Relaxed structures: NbW5Mo2

In NbW5Mo2, every Mo atom was replaced by V or Ta. Each began in the structure of NbW5Mo2, and the atoms and the lattice relaxed within its symmetry.

NbW5Mo2 (I4/mmm), relaxed in LDA (VASP):
{"group": "I4/mmm", "cell": {"a": 6.293, "c": 6.295}, "sites": [["Mo", "4c", 0, 0.5, 0], ["Nb", "2a", 0, 0, 0], ["W", "2b", 0, 0, 0.5], ["W", "8f", 0.25, 0.25, 0.25]]}

NbW5Mo2 (I4/mmm), relaxed in rMS-RPBEl (VASP):
{"group": "I4/mmm", "cell": {"a": 6.346, "c": 6.347}, "sites": [["Mo", "4c", 0, 0.5, 0], ["Nb", "2a", 0, 0, 0], ["W", "2b", 0, 0, 0.5], ["W", "8f", 0.25, 0.25, 0.25]]}

NbW5Mo2 (I4/mmm), relaxed in r2SCAN+SOC (our DFT code):
{"group": "I4/mmm", "cell": {"a": 6.358, "c": 6.359}, "sites": [["Mo", "4c", 0, 0.5, 0], ["Nb", "2a", 0, 0, 0], ["W", "2b", 0, 0, 0.5], ["W", "8f", 0.25, 0.25, 0.25]]}

NbW5Mo2 (I4/mmm), relaxed in WC (SIESTA):
{"group": "I4/mmm", "cell": {"a": 6.344, "c": 6.344}, "sites": [["Mo", "4c", 0, 0.5, 0], ["Nb", "2a", 0, 0, 0], ["W", "2b", 0, 0, 0.5], ["W", "8f", 0.25, 0.25, 0.25]]}

NbW5V2 (I4/mmm), relaxed in PBEsol (our DFT code):
{"group": "I4/mmm", "cell": {"a": 6.231, "c": 6.254}, "sites": [["Nb", "2a", 0, 0, 0], ["V", "4c", 0, 0.5, 0], ["W", "2b", 0, 0, 0.5], ["W", "8f", 0.25, 0.25, 0.25]]}

NbW5V2 (I4/mmm), relaxed in LDA (VASP):
{"group": "I4/mmm", "cell": {"a": 6.198, "c": 6.222}, "sites": [["Nb", "2a", 0, 0, 0], ["V", "4c", 0, 0.5, 0], ["W", "2b", 0, 0, 0.5], ["W", "8f", 0.25, 0.25, 0.25]]}

NbW5V2 (I4/mmm), relaxed in rMS-RPBEl (VASP):
{"group": "I4/mmm", "cell": {"a": 6.259, "c": 6.282}, "sites": [["Nb", "2a", 0, 0, 0], ["V", "4c", 0, 0.5, 0], ["W", "2b", 0, 0, 0.5], ["W", "8f", 0.25, 0.25, 0.25]]}

NbW5V2 (I4/mmm), relaxed in r2SCAN+SOC (our DFT code):
{"group": "I4/mmm", "cell": {"a": 6.264, "c": 6.291}, "sites": [["Nb", "2a", 0, 0, 0], ["V", "4c", 0, 0.5, 0], ["W", "2b", 0, 0, 0.5], ["W", "8f", 0.25, 0.25, 0.25]]}

NbW5V2 (I4/mmm), relaxed in HSE06 (our DFT code):
{"group": "I4/mmm", "cell": {"a": 6.245, "c": 6.272}, "sites": [["Nb", "2a", 0, 0, 0], ["V", "4c", 0, 0.5, 0], ["W", "2b", 0, 0, 0.5], ["W", "8f", 0.25, 0.25, 0.25]]}

NbW5Ta2 (I4/mmm), relaxed in r2SCAN (our DFT code):
{"group": "I4/mmm", "cell": {"a": 6.419, "c": 6.422}, "sites": [["Nb", "2a", 0, 0, 0], ["Ta", "4c", 0, 0.5, 0], ["W", "2b", 0, 0, 0.5], ["W", "8f", 0.25, 0.25, 0.25]]}

NbW5Ta2 (I4/mmm), relaxed in PBEsol (our DFT code):
{"group": "I4/mmm", "cell": {"a": 6.384, "c": 6.388}, "sites": [["Nb", "2a", 0, 0, 0], ["Ta", "4c", 0, 0.5, 0], ["W", "2b", 0, 0, 0.5], ["W", "8f", 0.25, 0.25, 0.25]]}

NbW5Ta2 (I4/mmm), relaxed in LDA (VASP):
{"group": "I4/mmm", "cell": {"a": 6.353, "c": 6.359}, "sites": [["Nb", "2a", 0, 0, 0], ["Ta", "4c", 0, 0.5, 0], ["W", "2b", 0, 0, 0.5], ["W", "8f", 0.25, 0.25, 0.25]]}

NbW5Ta2 (I4/mmm), relaxed in rMS-RPBEl (VASP):
{"group": "I4/mmm", "cell": {"a": 6.403, "c": 6.407}, "sites": [["Nb", "2a", 0, 0, 0], ["Ta", "4c", 0, 0.5, 0], ["W", "2b", 0, 0, 0.5], ["W", "8f", 0.25, 0.25, 0.25]]}

NbW5Ta2 (I4/mmm), relaxed in r2SCAN+SOC (our DFT code):
{"group": "I4/mmm", "cell": {"a": 6.418, "c": 6.424}, "sites": [["Nb", "2a", 0, 0, 0], ["Ta", "4c", 0, 0.5, 0], ["W", "2b", 0, 0, 0.5], ["W", "8f", 0.25, 0.25, 0.25]]}

NbW5Ta2 (I4/mmm), relaxed in HSE06 (our DFT code):
{"group": "I4/mmm", "cell": {"a": 6.404, "c": 6.415}, "sites": [["Nb", "2a", 0, 0, 0], ["Ta", "4c", 0, 0.5, 0], ["W", "2b", 0, 0, 0.5], ["W", "8f", 0.25, 0.25, 0.25]]}

NbW5Ta2 (I4/mmm), relaxed in WC (SIESTA):
{"group": "I4/mmm", "cell": {"a": 6.404, "c": 6.407}, "sites": [["Nb", "2a", 0, 0, 0], ["Ta", "4c", 0, 0.5, 0], ["W", "2b", 0, 0, 0.5], ["W", "8f", 0.25, 0.25, 0.25]]}

NbW5Ta2 (I4/mmm), held on the lattice of NbW5Mo2, relaxed in r2SCAN (our DFT code):
{"group": "I4/mmm", "cell": {"a": 6.357, "c": 6.358}, "sites": [["Nb", "2a", 0, 0, 0], ["Ta", "4c", 0, 0.5, 0], ["W", "2b", 0, 0, 0.5], ["W", "8f", 0.25, 0.25, 0.25]]}

NbW5Ta2 (I4/mmm), held on the lattice of NbW5Mo2, relaxed in PBEsol (our DFT code):
{"group": "I4/mmm", "cell": {"a": 6.321, "c": 6.323}, "sites": [["Nb", "2a", 0, 0, 0], ["Ta", "4c", 0, 0.5, 0], ["W", "2b", 0, 0, 0.5], ["W", "8f", 0.25, 0.25, 0.25]]}

NbW5Ta2 (I4/mmm), held on the lattice of NbW5Mo2, relaxed in LDA (VASP):
{"group": "I4/mmm", "cell": {"a": 6.293, "c": 6.295}, "sites": [["Nb", "2a", 0, 0, 0], ["Ta", "4c", 0, 0.5, 0], ["W", "2b", 0, 0, 0.5], ["W", "8f", 0.25, 0.25, 0.25]]}

NbW5Ta2 (I4/mmm), held on the lattice of NbW5Mo2, relaxed in rMS-RPBEl (VASP):
{"group": "I4/mmm", "cell": {"a": 6.346, "c": 6.347}, "sites": [["Nb", "2a", 0, 0, 0], ["Ta", "4c", 0, 0.5, 0], ["W", "2b", 0, 0, 0.5], ["W", "8f", 0.25, 0.25, 0.25]]}

NbW5Ta2 (I4/mmm), held on the lattice of NbW5Mo2, relaxed in r2SCAN+SOC (our DFT code):
{"group": "I4/mmm", "cell": {"a": 6.358, "c": 6.359}, "sites": [["Nb", "2a", 0, 0, 0], ["Ta", "4c", 0, 0.5, 0], ["W", "2b", 0, 0, 0.5], ["W", "8f", 0.25, 0.25, 0.25]]}

NbW5Ta2 (I4/mmm), held on the lattice of NbW5Mo2, relaxed in HSE06 (our DFT code):
{"group": "I4/mmm", "cell": {"a": 6.336, "c": 6.334}, "sites": [["Nb", "2a", 0, 0, 0], ["Ta", "4c", 0, 0.5, 0], ["W", "2b", 0, 0, 0.5], ["W", "8f", 0.25, 0.25, 0.25]]}
